Crystal record: In2AlPSb2 (Pm)

This crystal was built from In2GaPAs2 (Pm; itself made from InAs by substitution) by replacing Ga by Al, then replacing As by Sb.

VASP relaxed the cell in r2SCAN, with PBE PAW potentials (Al, P, In_d, Sb), a 450 eV cutoff, Gaussian smearing of 0.02 eV. That geometry also served for the hybrid HSE06 (PySCF). A copy was also relaxed with PBEsol (GPAW).

Computing times, on virtual CPUs of a shared AMD EPYC server
Method | k-points | One run
r2SCAN (VASP) | 3×6×3 | not given
PBEsol (GPAW) | 3×6×3 | 4.1 min on 6 CPUs
TPSSh (VASP) | 2×3×1 | not given
HSE06 (PySCF) | 2×3×1 | not given
One run is the wall time to compute the 12-atom cell from scratch, at fixed geometry with those k-points, plus any analysis of its bands, orbitals and charges, which differs between methods.

Spin-orbit coupling is left out of the properties listed below, though the crystal holds Sb. The formation energy's elemental references include orthorhombic P. Optical values are for the mean permittivity over polarisations, from direct transitions, broadened by 0.1 eV or more, and lack excitons, local fields and phonons. They have a k-mesh of their own (4×8×4), which can leave them a few per cent off. For HSE06 they come from the transitions of r2SCAN, all moved by the difference between the direct gaps, which can jump by a few tenths of an eV where that gap changes its k-point or its bands. The onset of absorption is not the band gap. In tests on known crystals, it was typically 23% too low in PBEsol and 8% too low in r2SCAN, but 9% too high with the hybrid HSE06.

The crystal is monoclinic (Pm). Its primitive cell in fractional coordinates:
a, b, c = 7.584, 4.383, 10.743 Å; α, β, γ = 90°, 89.84°, 90°
P 0.0056 0 0.9788
P 0.1621 0.5 0.6908
Al 0.4768 0.5 0.7427
Al 0.0194 0 0.7581
Sb 0.8462 0.5 0.3201
Sb 0.6696 0 0.6763
Sb 0.4975 0.5 0.9888
Sb 0.323 0 0.342
In 0.8557 0.5 0.0574
In 0.6704 0 0.4142
In 0.3118 0 0.0802
In 0.1621 0.5 0.4506

Property | r2SCAN | HSE06 | PBEsol
Band gap (eV) | 0.28 | 0.46 | 0.00
Formation energy (eV/atom) | −0.270 | n/a | −0.129
Volume per atom (Å³) | 29.76 | n/a | 29.18
Onset of strong absorption (10 per μm), in eV | 1.92 | 2.07 | n/a
Reflectance at 589 nm (%) | 39.1 | 37.6 | 42.0
Refractive index at 589 nm | 4.17 | 4.10 | 4.26

The r2SCAN gap is so narrow that the bands may be crossed or inverted.

At 0 K, the machine-learned potential PET-OMAD-S finds no imaginary vibration in a supercell of 24 atoms.